Cs3KH3Br (Pmmm)

Cs3KH3Br was built from Cs4H3Br (Pmmm) by replacing 25% of the Cs by K in an ordered pattern.

Method
Our DFT code relaxed the cell in r2SCAN, with our DFT code's soft PAW datasets, plane waves to 500 eV, Gaussian smearing of 0.02 eV. That geometry also served for the hybrid HSE06 (VASP). A copy was also relaxed with PBEsol (VASP).

Computing times, on virtual CPUs of a shared AMD EPYC server
Method | k-points | One run
r2SCAN (our DFT code) | 6×4×3 | 47 s on 1 CPU
PBEsol (VASP) | 6×4×3 | not given
HSE06 (VASP) | 4×2×2 | not given
One run is the wall time to compute the 8-atom cell from scratch, at fixed geometry with those k-points, plus any analysis of its bands, orbitals and charges, which differs between methods.

A machine-learned potential finds that this structure, once disturbed, distorts and gains at least 19 meV per atom. The formation energy's elemental references include the Br2 molecule.

Properties
Property | Method and value
Band gap (eV) | r2SCAN gives 2.96, HSE06 gives 3.53, PBEsol gives 2.46
Formation energy (eV/atom) | r2SCAN gives −0.673, PBEsol gives −0.572
Volume per atom (Å³) | r2SCAN gives 36.39, PBEsol gives 34.70
Bulk modulus (GPa) | PBEsol gives 12
Harmonic-mean electron mass (m_e) | r2SCAN gives 0.658, PBEsol gives 0.631
Long-wavelength refractive index | r2SCAN gives 1.62, PBEsol gives 1.71

In r2SCAN the gap is indirect; the valence edge is mainly H s; the conduction edge is mainly K s and Cs s.

Stability
At 0 K, r2SCAN finds it unstable, with imaginary vibration at the zone centre (down to 176i cm⁻¹).

Structure
The crystal is orthorhombic (Pmmm). Its primitive cell in POSCAR format:
Cs3KH3Br
1.0
4.5081 0 0
0 6.8146 0
0 0 9.4771
H Br K Cs
3 1 1 3
Direct
0 0.5 0
0.5 0 0.2134
0.5 0 0.7866
0 0.5 0.5
0 0 0
0 0 0.5
0.5 0.5 0.2117
0.5 0.5 0.7883

Cs has 2 Br at 3.41 to 3.54 and 4 H at 3.02 to 3.53 Å; K has 6 H at 3.03 to 3.41 Å.